Relaxed structures from a DFT study of K on Si's site in Si2ON2 (Cmc21)

They can include metastable forms and reference structures, such as a clean host or a free molecule. Learned potentials proposed many of the starting structures, and made any amorphous part.

A periodic cell (KN32O16Si31, charge -1), relaxed in HSE06:
80
Lattice="8.8846 -5.5009 0 -8.8846 -5.5009 0 0 -5.5009 -9.712" pbc="T T T"
Si 2.873 -12.853 -9.583
K -4.649 -10.497 -9.596
Si 1.512 -10.163 -9.642
Si 2.845 -7.504 -9.592
O -4.355 -13.015 -9.506
O 4.476 -12.363 -9.509
O -0.086 -9.839 -9.532
N 7.147 -11.683 -9.069
N -2.113 -14.49 -9.01
N -2.028 -11.672 -8.994
N -2.565 -8.883 -8.98
N 1.898 -11.624 -8.862
N 2.419 -8.987 -8.856
N 2.613 -14.269 -8.837
N -6.711 -11.736 -8.842
Si 6.1 -9.132 -7.387
Si -1.616 -11.822 -7.316
Si -2.905 -9.023 -7.283
Si -1.462 -6.32 -7.345
Si 1.685 -6.302 -7.292
Si 1.553 -11.804 -7.2
O 4.502 -9.428 -7.205
Si 2.886 -9.09 -7.213
Si -6.063 -8.999 -7.242
O -0.048 -12.085 -7.031
O 0.081 -6.626 -7.031
O -4.451 -9.328 -6.932
N -2.533 -13.103 -6.594
N -2.001 -10.314 -6.581
N 6.979 -10.34 -6.557
N -2.465 -7.52 -6.574
N -6.91 -10.296 -6.453
N 2.399 -13.036 -6.378
N 1.993 -10.326 -6.394
N 2.499 -7.605 -6.419
Si -1.645 -10.21 -4.906
Si 5.922 -7.482 -4.924
Si -2.902 -7.416 -4.904
Si -1.602 -4.685 -4.871
Si 2.782 -7.417 -4.76
Si 1.547 -4.63 -4.818
Si 1.517 -10.16 -4.749
Si -6.068 -7.365 -4.741
O -0.083 -9.921 -4.639
O 4.381 -7.157 -4.561
O -4.463 -7.073 -4.603
O -0.048 -4.318 -4.583
N -2.024 -11.741 -4.192
N -2.563 -8.95 -4.17
N 6.249 -8.997 -4.138
N -1.967 -6.198 -4.123
N -6.461 -8.876 -4.013
N 2.294 -8.862 -3.952
N 1.919 -6.122 -4.022
N 1.937 -11.618 -3.908
Si -2.906 -9.113 -2.494
Si 7.198 -6.427 -2.525
Si -3.106 -3.604 -2.469
Si -1.633 -6.309 -2.45
Si 1.534 -6.245 -2.356
Si 2.826 -3.523 -2.361
Si 2.534 -9.018 -2.252
Si -7.496 -6.351 -2.273
O -4.476 -9.363 -2.2
O 4.173 -9.43 -2.172
O -0.151 -1.365 -2.214
O -0.061 -6.487 -2.144
N -1.996 -10.396 -1.798
N -2.45 -7.631 -1.726
N 6.224 -7.605 -1.734
N -2.168 -4.839 -1.678
N 1.326 -10.215 -1.645
N -6.431 -7.529 -1.574
N 2.396 -7.481 -1.555
N 1.927 -4.763 -1.594
O 0.378 -9.896 -0.566
Si -1.259 -10.222 -0.249
Si -2.755 -7.561 -0.042
Si -1.647 -4.646 -0.037
Si -2.879 -1.829 -0.037

A periodic cell (KN32O16Si31, charge +3, net moment 2 μB), relaxed in DD-RSH-CAM:
80
Lattice="8.8846 -5.5009 0 -8.8846 -5.5009 0 0 -5.5009 -9.712" pbc="T T T"
Si -2.799 -12.932 -9.699
K -4.645 -10.39 -9.68
Si 1.551 -10.236 -9.701
O 4.344 -12.771 -9.607
Si 2.933 -7.639 -9.608
O -0.003 -9.85 -9.528
O -4.389 -12.82 -9.435
N -6.826 -11.794 -8.953
N -2.411 -14.406 -8.885
N 1.872 -11.731 -8.937
N 6.744 -11.69 -8.922
N -1.998 -11.635 -8.94
N 2.538 -9.093 -8.906
N -2.497 -8.92 -8.922
N 2.471 -14.346 -8.805
Si -1.608 -11.768 -7.263
Si 1.52 -11.786 -7.254
Si -1.627 -6.279 -7.254
Si 1.536 -6.232 -7.315
Si 2.869 -9.052 -7.25
Si -2.897 -9.016 -7.241
Si 6.003 -9.028 -7.204
O -0.044 -6.506 -7.223
O -4.496 -9.254 -7.094
Si -6.089 -8.962 -7.134
O -0.047 -12.038 -7.039
O 4.439 -9.307 -7.014
N 1.906 -10.265 -6.552
N 2.474 -7.479 -6.607
N -2.493 -13.025 -6.517
N -6.973 -10.258 -6.475
N -2.033 -10.284 -6.504
N 6.886 -10.294 -6.498
N -2.506 -7.526 -6.487
N 2.381 -12.974 -6.355
Si 1.505 -9.958 -4.958
Si 2.858 -7.249 -4.953
Si 5.971 -7.362 -4.867
Si -1.63 -10.137 -4.85
Si -2.909 -7.367 -4.827
Si -1.624 -4.63 -4.836
Si 1.492 -4.599 -4.814
Si -6.048 -7.353 -4.716
O 4.416 -7.021 -4.681
O -0.049 -9.88 -4.646
O -0.069 -4.336 -4.598
O -4.482 -7.108 -4.541
N 2.432 -8.738 -4.256
N -2.034 -11.621 -4.087
N -2.503 -8.873 -4.09
N 6.349 -8.869 -4.112
N -2.033 -6.115 -4.071
N 1.93 -6.095 -4.096
N 2.154 -11.292 -3.977
N -6.525 -8.829 -4.009
N 2.173 -10.784 -2.725
Si 2.833 -9.037 -2.662
Si -2.936 -9.003 -2.459
Si 1.511 -6.354 -2.453
Si -2.915 -3.547 -2.468
Si -1.624 -6.278 -2.424
Si 7.212 -6.327 -2.449
Si 2.804 -3.611 -2.382
O -0.099 -12.107 -2.283
O 4.367 -9.333 -2.29
O -4.49 -9.295 -2.203
O -0.062 -6.544 -2.219
N -2.08 -10.315 -1.665
N 2.301 -7.723 -1.691
N 6.343 -7.569 -1.668
Si -7.55 -6.404 -1.675
N -2.488 -7.556 -1.65
N 1.988 -4.914 -1.635
N -2.069 -4.797 -1.638
N -6.499 -7.693 -1.497
O -7.714 -5.738 -0.196
Si 2.743 -7.446 -0.029
Si 6.771 -4.767 -0.023
Si -1.559 -4.642 0.001
Si -2.955 -1.986 -0.017

A periodic cell (KN32O16Si31, charge +1), relaxed in DD-RSH-CAM:
80
Lattice="8.8846 -5.5009 0 -8.8846 -5.5009 0 0 -5.5009 -9.712" pbc="T T T"
Si -2.812 -12.982 -9.702
O 4.388 -12.565 -9.686
Si 1.5 -10.03 -9.66
Si 7.344 -10.337 -9.586
O -0.067 -9.823 -9.636
O -4.382 -12.663 -9.535
O -0.086 -15.819 -9.069
N -1.918 -11.708 -8.959
N 1.994 -11.545 -8.974
N -2.438 -14.46 -8.944
N 6.704 -11.756 -8.867
N -2.576 -8.975 -8.943
N 2.373 -8.753 -8.924
N -5.992 -10.297 -8.813
N -6.509 -11.401 -8.722
Si -1.519 -11.844 -7.284
Si 1.657 -11.828 -7.3
Si -2.852 -9.124 -7.251
Si 6.043 -9.077 -7.285
Si 2.866 -9.017 -7.271
Si -1.632 -6.362 -7.273
O 0.074 -12.119 -7.176
Si -5.987 -9.292 -7.193
Si 1.472 -6.302 -7.166
O 4.443 -9.264 -7.141
O -0.052 -6.732 -7.099
O -4.42 -9.475 -6.992
N 2.506 -13.187 -6.642
N -2.404 -13.094 -6.511
N -1.917 -10.358 -6.517
N 6.869 -10.367 -6.494
N 2.038 -10.337 -6.539
N -2.482 -7.637 -6.487
N 2.448 -7.54 -6.504
N 1.848 -4.835 -6.41
Si 1.636 -10.2 -4.851
Si -6.026 -7.497 -4.905
Si 2.898 -7.427 -4.854
Si 6.031 -7.415 -4.856
Si -1.514 -10.213 -4.843
Si -2.87 -7.501 -4.833
Si -1.648 -4.693 -4.837
Si 1.483 -4.668 -4.779
O 0.056 -9.927 -4.681
O -4.455 -7.292 -4.658
O 4.458 -7.077 -4.688
O -0.076 -4.423 -4.54
N 1.976 -11.751 -4.187
N -1.946 -11.691 -4.074
N -2.396 -8.964 -4.055
N 2.529 -8.919 -4.133
N 6.356 -8.93 -4.096
N -2.035 -6.199 -4.085
N 1.939 -6.176 -4.117
N -6.437 -8.964 -4.048
Si -7.311 -6.266 -2.47
Si 1.525 -6.334 -2.518
Si -2.755 -9.138 -2.389
Si 2.827 -9.138 -2.428
Si 7.376 -6.366 -2.413
Si -1.643 -6.301 -2.438
Si -2.917 -3.558 -2.436
Si 2.973 -3.556 -2.417
O 0.036 -12.25 -2.292
O -4.357 -9.352 -2.198
O 4.412 -9.254 -2.18
O -0.029 -6.444 -2.214
N 1.892 -10.31 -1.825
N -6.404 -7.582 -1.674
N 6.447 -7.605 -1.653
N 2.433 -7.531 -1.744
N -2.079 -4.847 -1.664
N -1.888 -10.384 -1.598
N -2.367 -7.627 -1.638
N 2.241 -4.974 -1.519
Si 3.019 -6.553 -0.518
K 0.354 -8.209 -0.271
Si 2.951 -1.863 -0.064
Si -1.657 -4.686 -0.021
Si -2.911 -1.975 -0.022

A periodic cell (KN32O16Si31, net moment 1 μB), relaxed in DD-RSH-CAM:
80
Lattice="8.8846 -5.5009 0 -8.8846 -5.5009 0 0 -5.5009 -9.712" pbc="T T T"
Si 2.883 -12.779 -9.637
K -4.62 -10.504 -9.629
Si 1.519 -10.161 -9.647
O -0.073 -9.916 -9.564
Si 2.853 -7.508 -9.594
O -4.361 -13.009 -9.546
O 4.478 -12.523 -9.489
N 7.118 -11.674 -9.068
N -2.131 -14.487 -9.013
N -2.049 -11.677 -8.986
N -2.507 -8.897 -8.98
N 2.662 -14.259 -8.82
N -6.653 -11.738 -8.813
N 1.929 -11.625 -8.849
N 2.4 -8.981 -8.846
Si 6.09 -9.119 -7.386
Si -1.626 -11.819 -7.314
Si -2.869 -9.015 -7.297
Si -1.472 -6.3 -7.344
Si 1.684 -6.308 -7.291
Si 1.546 -11.779 -7.185
O 4.493 -9.365 -7.222
Si 2.884 -9.076 -7.208
O -0.047 -12.021 -7.076
O -4.453 -9.249 -7.072
Si -6.055 -9.004 -7.137
O 0.078 -6.549 -7.075
N -2.503 -13.109 -6.578
N -2.047 -10.327 -6.568
N 6.934 -10.341 -6.552
N -2.439 -7.528 -6.572
N 2.361 -13.042 -6.369
N -6.891 -10.3 -6.432
N 2.018 -10.329 -6.385
N 2.452 -7.611 -6.407
Si -1.655 -10.215 -4.901
Si 5.918 -7.485 -4.919
Si -2.905 -7.421 -4.907
Si -1.625 -4.691 -4.872
Si 2.774 -7.43 -4.76
Si 1.527 -4.643 -4.797
Si 1.508 -10.167 -4.749
O -0.086 -9.984 -4.677
Si -6.081 -7.369 -4.725
O -4.478 -7.14 -4.658
O 4.367 -7.219 -4.598
O -0.062 -4.381 -4.616
N -2.068 -11.727 -4.178
N -2.538 -8.94 -4.165
N 6.267 -8.986 -4.122
N -2.016 -6.188 -4.115
N -6.498 -8.875 -4.004
N 1.939 -6.124 -4.013
N 1.951 -11.613 -3.9
N 2.261 -8.862 -3.947
Si -2.905 -9.097 -2.496
Si 7.181 -6.409 -2.524
Si -1.649 -6.302 -2.454
Si -3.106 -3.599 -2.465
Si 1.514 -6.237 -2.363
Si 2.826 -3.521 -2.36
Si 2.529 -9.024 -2.266
Si -7.512 -6.355 -2.276
O 4.166 -9.381 -2.162
O -4.476 -9.307 -2.239
O 8.716 -6.812 -2.239
O -0.073 -6.435 -2.186
N -2.012 -10.384 -1.788
N -2.43 -7.631 -1.717
N 6.238 -7.605 -1.728
N -2.189 -4.843 -1.669
N 1.336 -10.226 -1.633
N -6.471 -7.543 -1.563
N 1.97 -4.786 -1.58
N 2.342 -7.496 -1.537
O 0.379 -9.895 -0.573
Si -1.275 -10.215 -0.251
Si -2.767 -7.56 -0.045
Si -1.633 -4.674 -0.043
Si -2.841 -1.864 -0.04

A periodic cell (KN32O16Si31, charge -1, net moment 2 μB), relaxed in DD-RSH-CAM:
80
Lattice="8.8846 -5.5009 0 -8.8846 -5.5009 0 0 -5.5009 -9.712" pbc="T T T"
Si -2.878 -12.975 -9.7
Si 2.973 -12.961 -9.707
O 4.503 -12.531 -9.691
Si -1.573 -10.224 -9.695
Si -2.867 -7.503 -9.71
O -4.424 -12.585 -9.566
Si 7.274 -10.313 -9.582
O 0.015 -9.956 -9.516
O -0.182 -15.651 -9.054
N 2.672 -14.381 -8.964
N 2.019 -11.678 -8.964
N 2.517 -8.948 -8.965
N 6.793 -11.792 -8.866
N -1.93 -11.744 -8.939
N -2.503 -9.004 -8.927
N 6.294 -8.979 -8.946
N 1.873 -6.437 -8.944
Si -5.97 -9.073 -7.365
Si -1.537 -11.861 -7.266
Si 1.638 -11.838 -7.292
Si 5.999 -9.1 -7.265
Si 2.858 -9.05 -7.275
Si -1.568 -6.353 -7.262
Si 1.526 -6.292 -7.294
Si -2.863 -9.115 -7.242
O 0.047 -12.133 -7.127
O -4.413 -9.388 -6.954
O 4.424 -9.311 -7.004
O -0.014 -6.636 -6.97
N -6.885 -10.32 -6.558
N -2.42 -13.115 -6.501
N 2.509 -13.083 -6.515
N -1.934 -10.372 -6.502
N 6.861 -10.37 -6.494
N 1.979 -10.327 -6.531
N -2.431 -7.635 -6.477
N 2.443 -7.565 -6.522
Si 1.611 -10.195 -4.855
Si -5.985 -7.454 -4.869
Si 2.889 -7.431 -4.885
Si -1.564 -4.713 -4.86
Si 1.602 -4.684 -4.906
Si -1.54 -10.219 -4.836
Si -2.84 -7.482 -4.832
Si 6.046 -7.458 -4.841
O 4.471 -7.177 -4.667
O 0.017 -4.443 -4.676
O 0.032 -9.943 -4.637
O -4.411 -7.205 -4.609
N -1.96 -11.704 -4.063
N 1.993 -11.705 -4.118
N -2.414 -8.966 -4.05
N 6.447 -8.955 -4.078
N -6.396 -8.946 -4.108
N 2.507 -8.923 -4.118
N -1.968 -6.203 -4.078
N 2.017 -6.165 -4.116
Si 1.633 -6.295 -2.463
Si 2.91 -3.579 -2.456
Si -2.81 -9.136 -2.386
Si 2.902 -9.033 -2.438
Si -7.31 -6.369 -2.445
Si 7.345 -6.369 -2.395
Si -1.561 -6.342 -2.432
Si -2.837 -3.602 -2.418
O 0.022 -12.204 -2.263
O 0.036 -6.557 -2.264
O -4.401 -9.351 -2.22
O 4.469 -9.33 -2.214
N 1.893 -10.289 -1.933
N -6.36 -7.587 -1.702
N 2.489 -7.546 -1.683
N 2.002 -4.811 -1.678
N -1.946 -10.394 -1.6
N -2.379 -7.633 -1.632
N 6.496 -7.649 -1.641
N -1.982 -4.877 -1.643
K 0.213 -8.048 -0.158
Si 1.608 -4.695 -0.01
Si 2.914 -1.96 -0.043

A periodic cell (KN32O16Si31, charge -2, net moment 1 μB), relaxed in DD-RSH-CAM:
80
Lattice="8.8846 -5.5009 0 -8.8846 -5.5009 0 0 -5.5009 -9.712" pbc="T T T"
Si -2.877 -12.971 -9.689
O 4.5 -12.519 -9.695
Si -1.566 -10.225 -9.687
Si -2.877 -7.512 -9.705
O -4.427 -12.584 -9.564
Si 7.248 -10.315 -9.505
O 0.016 -9.93 -9.523
N 2.682 -14.352 -8.952
N 1.998 -11.678 -8.989
N 2.53 -8.941 -8.987
N -1.926 -11.743 -8.93
N -2.507 -9.011 -8.918
N 6.262 -8.978 -8.931
N 1.839 -6.459 -8.942
O -0.262 -15.647 -8.833
N -2.105 -6.312 -8.842
Si -5.969 -9.054 -7.369
Si -1.52 -11.863 -7.261
Si 1.642 -11.832 -7.31
Si 2.851 -9.03 -7.293
Si 1.513 -6.268 -7.303
Si -2.863 -9.12 -7.229
Si 5.994 -9.09 -7.244
Si -1.566 -6.348 -7.242
O 0.056 -12.111 -7.101
O 4.419 -9.277 -6.999
O -4.412 -9.387 -6.94
O -0.017 -6.628 -6.916
N -6.89 -10.303 -6.564
N 1.986 -10.315 -6.553
N -2.395 -13.116 -6.485
N 2.526 -13.068 -6.528
N -1.938 -10.378 -6.488
N 6.824 -10.378 -6.466
N -2.421 -7.643 -6.461
N 2.445 -7.544 -6.54
Si 1.642 -10.198 -4.859
Si -5.985 -7.455 -4.881
Si 2.904 -7.431 -4.902
Si 1.61 -4.684 -4.911
Si -1.517 -10.22 -4.825
Si -2.83 -7.489 -4.816
Si 6.063 -7.444 -4.827
Si -1.561 -4.71 -4.846
O 0.052 -9.938 -4.656
O 4.489 -7.15 -4.693
O 0.021 -4.45 -4.677
O -4.401 -7.23 -4.608
N 2.003 -11.721 -4.159
N 2.542 -8.916 -4.155
N -6.384 -8.953 -4.118
N 6.47 -8.942 -4.067
N -1.962 -6.203 -4.062
N 2.031 -6.163 -4.127
N -1.947 -11.694 -4.037
N -2.384 -8.966 -4.027
Si -7.254 -6.259 -2.45
Si 1.664 -6.296 -2.468
Si 2.918 -3.562 -2.461
Si -2.794 -9.143 -2.365
Si 2.877 -9.109 -2.445
Si 7.394 -6.363 -2.371
Si -1.544 -6.338 -2.416
Si -2.833 -3.593 -2.412
O 0.064 -12.189 -2.28
O 0.055 -6.548 -2.261
O -4.386 -9.366 -2.222
O 4.485 -9.307 -2.243
N 1.944 -10.293 -1.851
N -6.34 -7.57 -1.729
N 2.525 -7.547 -1.717
N 2.01 -4.802 -1.689
N -1.902 -10.382 -1.552
N -2.365 -7.633 -1.62
N 6.526 -7.645 -1.625
N -1.977 -4.875 -1.635
K 0.362 -8.515 -0.624
Si 2.9 -1.935 -0.074
Si 2.96 -7.458 -0.016
Si 1.61 -4.685 -0.021

A periodic cell (KN32O16Si31, charge -3), relaxed in DD-RSH-CAM:
80
Lattice="8.8846 -5.5009 0 -8.8846 -5.5009 0 0 -5.5009 -9.712" pbc="T T T"
Si -2.946 -12.954 -9.689
O 4.505 -12.486 -9.707
Si -1.569 -10.225 -9.685
Si -2.877 -7.496 -9.706
O -4.475 -12.558 -9.581
Si 7.173 -10.266 -9.496
O 0.011 -9.94 -9.521
N 2.714 -14.332 -8.958
N 1.981 -11.692 -8.992
N 2.564 -8.99 -8.988
N 1.848 -6.339 -8.97
N 6.788 -11.798 -8.854
N -1.956 -11.739 -8.932
N -2.501 -8.997 -8.924
N 6.139 -8.973 -8.937
O -0.396 -15.497 -8.742
Si -5.975 -9.068 -7.377
Si 1.543 -6.267 -7.401
Si -1.535 -11.857 -7.268
Si 1.633 -11.84 -7.311
Si 2.831 -9.03 -7.294
Si -1.534 -6.313 -7.255
Si -2.857 -9.097 -7.233
Si 5.954 -9.079 -7.238
O 0.04 -12.108 -7.108
O -4.402 -9.358 -6.939
O 4.395 -9.282 -6.94
O -0.001 -6.581 -6.913
N -6.874 -10.307 -6.56
N -2.411 -13.103 -6.487
N 2.51 -13.077 -6.528
N -1.942 -10.366 -6.492
N 6.797 -10.366 -6.466
N 1.974 -10.328 -6.548
N -2.398 -7.623 -6.469
N 2.436 -7.546 -6.543
Si 1.648 -10.199 -4.85
Si -5.997 -7.46 -4.884
Si 2.893 -7.424 -4.924
Si -1.569 -4.7 -4.856
Si 1.607 -4.687 -4.925
Si -1.517 -10.209 -4.829
Si -2.829 -7.473 -4.829
Si 6.052 -7.43 -4.829
O 0.051 -9.934 -4.654
O 4.482 -7.13 -4.689
O 0.011 -4.446 -4.686
O -4.404 -7.232 -4.632
N 1.999 -11.726 -4.157
N 2.56 -8.91 -4.172
N -6.399 -8.95 -4.114
N 6.47 -8.927 -4.068
N -1.974 -6.188 -4.058
N 2.018 -6.164 -4.131
N -1.96 -11.678 -4.036
N -2.384 -8.951 -4.035
Si 2.88 -9.088 -2.466
Si 1.654 -6.289 -2.473
Si -2.817 -9.121 -2.374
Si -7.258 -6.256 -2.436
Si -1.553 -6.338 -2.412
Si 7.381 -6.343 -2.368
Si -2.831 -3.582 -2.414
Si 2.889 -3.541 -2.446
O 0.046 -12.166 -2.281
O 0.044 -6.564 -2.256
O -4.405 -9.355 -2.243
O 4.489 -9.299 -2.248
N 1.909 -10.253 -1.927
N -6.377 -7.567 -1.706
N 2.536 -7.528 -1.728
N 1.992 -4.801 -1.687
N -1.931 -10.362 -1.553
N -2.392 -7.62 -1.616
N 6.521 -7.633 -1.627
N -1.976 -4.866 -1.637
K 0.398 -8.59 -0.658
Si 2.963 -7.444 -0.021
Si 1.618 -4.687 -0.01
Si 2.802 -1.882 -0.001

A periodic cell (KN32O16Si31, charge +2, net moment 1 μB), relaxed in HSE06:
80
Lattice="8.8846 -5.5009 0 -8.8846 -5.5009 0 0 -5.5009 -9.712" pbc="T T T"
K 0.274 -13.478 -9.687
Si 7.447 -10.348 -9.683
O 4.409 -12.483 -9.612
Si 1.487 -10.003 -9.636
O -0.082 -9.767 -9.621
O -4.361 -12.66 -9.495
O 0.104 -15.819 -9.356
N -2.344 -14.478 -8.973
N -1.894 -11.709 -8.976
N -2.615 -8.974 -8.966
N 6.824 -11.761 -8.92
N 1.996 -11.511 -8.936
N -6.023 -10.241 -8.853
N 2.381 -8.742 -8.9
N -6.503 -11.377 -8.739
Si -1.526 -11.847 -7.29
Si 1.665 -11.818 -7.267
Si -2.864 -9.126 -7.269
Si 6.085 -9.107 -7.318
Si 2.899 -9.032 -7.256
Si -1.603 -6.382 -7.294
O 0.077 -12.161 -7.157
Si -5.997 -9.288 -7.192
O 4.477 -9.349 -7.162
Si 1.506 -6.322 -7.158
O -0.017 -6.773 -7.135
O -4.426 -9.51 -6.963
N 2.515 -13.179 -6.619
N -2.432 -13.102 -6.542
N 6.948 -10.369 -6.522
N -1.894 -10.347 -6.546
N 2.035 -10.325 -6.506
N -2.502 -7.626 -6.519
N 2.502 -7.543 -6.488
N 1.833 -4.835 -6.406
Si -1.524 -10.206 -4.864
Si -6.013 -7.487 -4.889
Si -2.87 -7.491 -4.855
Si 6.025 -7.43 -4.879
Si 1.615 -10.176 -4.834
Si 2.907 -7.407 -4.828
Si -1.635 -4.697 -4.845
Si 1.485 -4.661 -4.762
O 0.043 -9.859 -4.641
O -4.452 -7.203 -4.629
O 4.463 -7.034 -4.627
O -0.073 -4.363 -4.494
N 1.942 -11.74 -4.155
N -1.908 -11.717 -4.124
N -2.45 -8.979 -4.092
N 6.3 -8.96 -4.12
N 2.538 -8.917 -4.092
N -1.995 -6.214 -4.107
N 1.925 -6.181 -4.087
N -6.416 -8.959 -4.035
Si -7.382 -6.41 -2.481
Si 7.335 -6.396 -2.452
Si 1.51 -6.349 -2.483
Si -2.754 -9.145 -2.415
Si 2.843 -9.078 -2.398
Si -1.647 -6.313 -2.449
Si -2.94 -3.583 -2.445
Si 2.985 -3.58 -2.403
O -4.352 -9.401 -2.154
O -0.039 -6.488 -2.161
O -0.015 -1.369 -2.247
O 4.389 -9.361 -2.1
N 1.786 -10.322 -1.964
N -1.864 -10.396 -1.666
N -6.392 -7.592 -1.653
N -2.392 -7.634 -1.66
N 2.417 -7.551 -1.666
N 6.365 -7.599 -1.693
N -2.067 -4.849 -1.685
N 2.241 -4.982 -1.496
Si 3.03 -6.506 -0.479
Si -2.789 -7.493 -0.002
Si -1.671 -4.677 -0.034
Si -2.901 -1.955 -0.033
Si 2.965 -1.865 -0.037

A periodic cell (KN32O16Si31, charge -1, net moment 2 μB), relaxed in HSE06:
80
Lattice="8.8846 -5.5009 0 -8.8846 -5.5009 0 0 -5.5009 -9.712" pbc="T T T"
Si -2.878 -12.978 -9.7
Si -1.577 -10.218 -9.699
O 4.507 -12.452 -9.641
Si 7.331 -10.324 -9.576
O -4.419 -12.537 -9.523
O 0.009 -9.899 -9.49
O -0.125 -15.652 -8.994
N 2.694 -14.39 -8.995
N 2.003 -11.67 -8.973
N 6.307 -8.996 -8.958
N 2.547 -8.94 -8.98
N 1.806 -6.45 -8.972
N -1.905 -11.751 -8.949
N -2.546 -9.017 -8.941
N -2.026 -6.316 -8.882
Si -5.979 -9.088 -7.38
Si -1.535 -11.869 -7.267
Si 1.639 -11.832 -7.294
Si 6.005 -9.115 -7.271
Si 2.864 -9.045 -7.282
Si -1.567 -6.378 -7.255
Si 1.505 -6.294 -7.315
Si -2.881 -9.133 -7.248
O 0.051 -12.185 -7.104
O 4.427 -9.368 -6.987
O -4.429 -9.456 -6.935
O -0.019 -6.697 -6.914
N -6.93 -10.307 -6.58
N -2.441 -13.116 -6.511
N 2.54 -13.074 -6.537
N -1.915 -10.369 -6.512
N 6.88 -10.378 -6.503
N 1.952 -10.31 -6.542
N -2.478 -7.639 -6.487
N 2.476 -7.545 -6.543
Si 1.605 -10.178 -4.856
Si -5.987 -7.443 -4.875
Si 2.892 -7.415 -4.893
Si -1.566 -4.709 -4.862
Si 1.593 -4.671 -4.918
Si -1.539 -10.213 -4.837
Si -2.853 -7.481 -4.83
Si 6.044 -7.453 -4.843
O 0.028 -9.874 -4.609
O -4.418 -7.144 -4.575
O 4.473 -7.112 -4.641
O 0.011 -4.381 -4.646
N -1.923 -11.715 -4.073
N 1.959 -11.704 -4.129
N -2.447 -8.978 -4.057
N 6.407 -8.967 -4.091
N -6.373 -8.948 -4.123
N 2.532 -8.921 -4.125
N -1.947 -6.213 -4.092
N 1.995 -6.16 -4.133
Si 1.636 -6.291 -2.473
Si 2.921 -3.576 -2.461
Si -2.801 -9.154 -2.38
Si 2.886 -9.049 -2.428
Si -7.308 -6.362 -2.439
Si 7.359 -6.385 -2.395
Si -1.562 -6.349 -2.439
Si -2.857 -3.614 -2.423
O 0.04 -6.594 -2.26
O -4.396 -9.416 -2.187
O 4.452 -9.394 -2.176
O -8.853 -6.778 -2.229
N 1.837 -10.271 -1.913
N -6.313 -7.564 -1.719
N 6.456 -7.646 -1.656
N 2.514 -7.533 -1.695
N -1.965 -4.874 -1.656
N 1.978 -4.794 -1.693
N -1.887 -10.392 -1.601
N -2.399 -7.633 -1.641
K 0.217 -8.047 -0.16
Si 2.98 -7.442 -0.004
Si 1.605 -4.674 -0.017
Si -2.872 -1.997 -0.001
Si 2.911 -1.926 -0.047

A periodic cell (KN32O16Si31, charge +2, net moment 1 μB), relaxed in DD-RSH-CAM:
80
Lattice="8.8846 -5.5009 0 -8.8846 -5.5009 0 0 -5.5009 -9.712" pbc="T T T"
K 0.241 -13.432 -9.684
Si -2.811 -12.991 -9.711
O 4.433 -12.494 -9.679
Si 7.406 -10.314 -9.678
Si 1.498 -10.035 -9.627
O -0.066 -9.844 -9.631
O -4.386 -12.698 -9.528
O 0.038 -15.75 -9.399
N -2.382 -14.462 -8.959
N -1.938 -11.7 -8.963
N -2.567 -8.952 -8.96
N 6.809 -11.735 -8.907
N 2.02 -11.532 -8.929
N 2.363 -8.763 -8.885
N -6.037 -10.285 -8.835
N -6.498 -11.412 -8.711
Si -1.538 -11.834 -7.286
Si 1.656 -11.827 -7.266
Si -2.844 -9.107 -7.272
Si 6.067 -9.09 -7.308
Si -1.605 -6.358 -7.29
O 0.065 -12.105 -7.183
Si -5.986 -9.294 -7.184
O 4.465 -9.3 -7.162
Si 2.89 -9.044 -7.246
O -0.015 -6.692 -7.149
Si 1.519 -6.331 -7.134
O -4.417 -9.446 -7.031
N 2.477 -13.2 -6.611
N -2.419 -13.097 -6.528
N 6.913 -10.361 -6.511
N -1.92 -10.344 -6.53
N 2.055 -10.349 -6.495
N -2.465 -7.622 -6.508
N 2.467 -7.571 -6.468
N 1.895 -4.864 -6.38
Si -1.528 -10.209 -4.857
Si -6.016 -7.505 -4.889
Si -2.863 -7.492 -4.853
Si 6.032 -7.432 -4.872
Si 1.619 -10.198 -4.83
Si 2.904 -7.43 -4.823
Si -1.633 -4.699 -4.845
Si 1.497 -4.679 -4.757
O 0.046 -9.934 -4.663
O -4.451 -7.273 -4.676
O 4.46 -7.103 -4.653
O -0.062 -4.427 -4.54
N -1.944 -11.701 -4.109
N 1.981 -11.748 -4.143
N -2.416 -8.962 -4.078
N 2.514 -8.923 -4.086
N 6.353 -8.944 -4.106
N -2.02 -6.204 -4.096
N 1.949 -6.187 -4.076
N -6.444 -8.96 -4.019
Si -7.365 -6.414 -2.483
Si 1.511 -6.357 -2.483
Si -2.77 -9.13 -2.412
Si 2.868 -9.06 -2.411
Si 7.326 -6.371 -2.446
Si -1.646 -6.308 -2.444
Si -2.907 -3.569 -2.442
Si 2.968 -3.587 -2.396
O -0.011 -12.282 -2.279
O -4.367 -9.338 -2.191
O -0.036 -6.461 -2.188
O 4.415 -9.286 -2.148
N 1.887 -10.352 -1.966
N -1.932 -10.399 -1.652
N -2.38 -7.627 -1.65
N 2.404 -7.558 -1.663
N 6.422 -7.608 -1.677
N -2.072 -4.85 -1.671
N -6.435 -7.619 -1.633
N 2.252 -5.004 -1.485
Si 3.04 -6.529 -0.48
Si -1.663 -4.68 -0.028
Si -2.873 -1.942 -0.033
Si 2.948 -1.895 -0.027
